Relaxed structures: Ga5P2As3

One point defect at a time was put into Ga5P2As3: P vacancy; Ga-on-P antisite; As vacancy (site 1 of 2). The perfect cell has 30 atoms. Its lattice was held, and the atoms relaxed.

Ga5P2As3 (Cm), relaxed in r2SCAN (VASP):
{"group": "Cm", "cell": {"a": 6.832, "b": 19.72, "c": 3.946, "beta": 125.29}, "sites": [["As", "2a", 0.2505, 0, 0.7504], ["As", "4b", 0.2501, 0.2, 0.7501], ["Ga", "2a", 0.4928, 0.5, 0.9926], ["Ga", "4b", 0.01, 0.3999, 0.0101], ["Ga", "4b", 0.4938, 0.3035, 0.9936], ["P", "4b", 0.2495, 0.4014, 0.7496]]}

Ga5P2As3 (started in Cm), relaxed in PBEsol (VASP) (doubtful: it relaxed to a cell whose proportions differ from the given one's by over 8%):
{"group": "Imm2", "cell": {"a": 3.941, "b": 19.686, "c": 5.564}, "sites": [["As", "2a", 0, 0, 0.7505], ["As", "4d", 0, 0.2001, 0.7502], ["Ga", "2b", 0, 0.5, 0.9927], ["Ga", "4d", 0, 0.1002, 0.0105], ["Ga", "4d", 0, 0.3038, 0.9936], ["P", "4d", 0, 0.4016, 0.7491]]}

A neutral P vacancy in Ga5P2As3 (Cm), 30-atom cell, relaxed in r2SCAN (VASP):
29
Lattice="-3.9463 0 -5.5765 -7.8927 0 5.5765 1.9732 9.8599 2.7883" pbc="T T T"
Ga -5.922 1.982 -2.727
Ga -2.004 2.03 -2.71
As -3.754 5.998 -1.553
P -7.878 1.884 -1.368
P -3.975 1.943 -1.36
Ga -3.896 3.95 -0.097
Ga -0.301 7.961 -0.098
Ga -7.864 3.812 -0.014
Ga -3.99 7.871 0.007
As -9.931 0.067 1.333
As -1.989 0.006 1.393
As -5.868 3.932 1.395
As -9.841 4.025 1.402
As -1.966 3.961 1.4
P -5.905 7.863 1.434
P -2.053 7.937 1.441
Ga -9.608 6.363 2.39
Ga -5.824 5.957 2.807
Ga -1.904 5.992 2.785
Ga -5.893 9.802 2.797
Ga -2.052 9.859 2.85
Ga -5.909 1.938 2.857
P -7.903 1.941 4.176
As -7.854 5.948 4.176
As -3.872 5.867 4.243
As -4.022 9.709 4.365
Ga -7.881 3.877 5.556
Ga -4.086 7.664 5.932
Ga -6.015 9.699 8.171

A neutral P vacancy in Ga5P2As3 (Cm), 30-atom cell, relaxed in PBEsol (VASP) (doubtful: it relaxed to a cell whose proportions differ from the given one's by over 8%):
29
Lattice="-3.9414 0 -5.5641 -7.8827 0 5.5641 1.9707 9.8429 2.782" pbc="T T T"
Ga -5.912 1.981 -2.723
Ga -2.02 2.008 -2.739
As -3.735 5.979 -1.554
P -7.872 1.875 -1.377
P -3.971 1.928 -1.359
Ga -3.895 3.935 -0.103
Ga -7.862 3.798 -0.021
Ga -3.966 7.851 0.007
Ga -0.115 7.983 0.064
As -9.955 0.029 1.303
As -1.994 0 1.38
As -5.867 3.93 1.385
As -9.838 4.023 1.392
As -1.97 3.961 1.4
P -5.89 7.85 1.426
P -2.035 7.927 1.431
Ga -9.597 6.355 2.398
Ga -5.904 1.936 2.841
Ga -5.83 5.948 2.808
Ga -1.897 6.001 2.781
Ga -5.906 9.785 2.786
Ga -2.069 9.828 2.843
P -7.907 1.933 4.14
As -3.871 5.861 4.238
As -7.842 5.976 4.2
As -4.034 9.688 4.356
Ga -7.886 3.873 5.526
Ga -4.083 7.663 5.925
Ga -6.05 9.677 8.107

A neutral Ga-on-P antisite in Ga5P2As3 (Cm), 30-atom cell, relaxed in r2SCAN (VASP):
30
Lattice="-3.9463 0 -5.5765 -7.8927 0 5.5765 1.9732 9.8599 2.7883" pbc="T T T"
Ga -1.974 1.939 -2.731
Ga -5.927 1.973 -2.728
P -7.891 1.938 -1.381
P -3.951 1.948 -1.404
As -3.945 5.909 -1.404
Ga -3.947 0.007 -0.042
Ga -7.88 3.871 -0.028
Ga -3.953 3.875 -0.033
Ga -3.943 7.889 0.033
Ga -0.081 7.887 0.074
As -1.974 0.01 1.388
As -9.869 3.879 1.383
As -5.916 3.948 1.411
As -1.974 3.939 1.386
P -5.871 7.916 1.405
P -2.026 7.917 1.403
Ga -9.867 5.909 2.7
Ga -1.967 5.976 2.744
Ga -5.905 5.992 2.775
Ga -5.912 9.854 2.773
Ga -5.912 1.973 2.855
P -7.897 2.011 4.169
As -7.912 5.943 4.176
As -3.928 5.915 4.202
As -7.917 9.839 4.181
As -3.936 9.85 4.211
Ga -7.9 0.078 5.489
Ga -7.891 3.914 5.533
Ga -3.86 7.874 5.666
Ga -5.931 7.925 6.952

A neutral Ga-on-P antisite in Ga5P2As3 (Cm), 30-atom cell, relaxed in PBEsol (VASP) (doubtful: it relaxed to a cell whose proportions differ from the given one's by over 8%):
30
Lattice="-3.9414 0 -5.5641 -7.8827 0 5.5641 1.9707 9.8429 2.782" pbc="T T T"
Ga -1.97 1.931 -2.724
Ga -5.921 1.97 -2.719
P -7.881 1.929 -1.376
P -3.945 1.942 -1.404
As -3.939 5.895 -1.402
Ga -3.94 0.01 -0.043
Ga -7.872 3.855 -0.025
Ga -3.95 3.862 -0.034
Ga -3.933 7.872 0.03
Ga -0.084 7.868 0.08
As -1.966 0.01 1.382
As -9.861 3.872 1.379
As -5.91 3.943 1.411
As -1.973 3.933 1.383
P -5.858 7.903 1.399
P -2.024 7.905 1.403
Ga -9.861 5.909 2.682
Ga -1.97 5.969 2.74
Ga -5.899 5.987 2.771
Ga -5.9 9.833 2.768
Ga -5.902 1.97 2.852
P -7.886 2.011 4.157
As -7.91 5.936 4.161
As -3.926 5.903 4.199
As -7.904 9.816 4.173
As -3.927 9.83 4.204
Ga -7.883 0.086 5.477
Ga -7.884 3.91 5.516
Ga -3.853 7.86 5.66
Ga -5.922 7.925 6.931

A neutral As vacancy (site 1 of 2) in Ga5P2As3 (Cm), 30-atom cell, spin-polarized, relaxed in r2SCAN (VASP):
29
Lattice="-3.9463 0 -5.5765 -7.8927 0 5.5765 1.9732 9.8599 2.7883" pbc="T T T"
Ga -5.959 1.953 -2.79
Ga -1.974 2.022 -2.711
P -7.86 1.964 -1.382
P -4.007 1.954 -1.433
As -3.995 5.861 -1.438
Ga -7.877 0.015 -0.032
Ga -4.376 3.848 -0.017
Ga 0.001 3.83 0.022
Ga -3.951 7.855 -0.022
Ga -7.349 3.794 0.103
Ga 0.003 7.908 0.057
As -9.686 3.916 1.334
As -2.158 3.924 1.325
P -2.001 7.909 1.338
As -9.862 0.019 1.406
As -5.904 0.056 1.425
P -5.901 7.886 1.387
Ga -9.876 5.914 2.72
Ga -1.998 5.97 2.675
Ga -2.009 9.858 2.694
Ga -5.914 2.149 2.814
Ga -5.892 6.191 3.006
As -0.03 9.843 4.127
P -7.89 1.944 4.186
As -7.934 5.876 4.216
As -3.86 5.851 4.246
Ga -3.952 7.9 5.634
P -5.919 7.893 6.977
Ga -5.91 9.85 8.32

A neutral As vacancy (site 1 of 2) in Ga5P2As3 (Cm), 30-atom cell, spin-polarized, relaxed in PBEsol (VASP) (doubtful: it relaxed to a cell whose proportions differ from the given one's by over 8%):
29
Lattice="-3.9414 0 -5.5641 -7.8827 0 5.5641 1.9707 9.8429 2.782" pbc="T T T"
Ga -5.927 1.959 -2.755
Ga -1.99 2.029 -2.7
P -7.865 1.994 -1.399
P -3.994 1.961 -1.386
As -3.991 5.817 -1.374
Ga -7.893 0.023 -0.069
Ga -3.937 7.846 -0.014
Ga 0.001 7.891 0.041
Ga -4.314 3.812 0.112
Ga -7.421 3.776 0.188
As -9.724 3.922 1.333
As -2.099 3.919 1.343
P -1.986 7.885 1.345
As -9.858 0.032 1.395
As -5.912 0.047 1.385
P -5.902 7.878 1.361
Ga -5.885 2.157 2.723
Ga -9.889 5.917 2.729
Ga -1.973 5.958 2.701
Ga -1.992 9.831 2.69
Ga -5.875 6.127 2.934
P -7.858 1.966 4.121
As -0.011 9.84 4.121
As -3.86 5.809 4.244
As -7.92 5.867 4.18
Ga -7.866 0.01 5.489
Ga -7.882 3.828 5.558
Ga -3.964 7.872 5.608
P -5.924 7.885 6.954
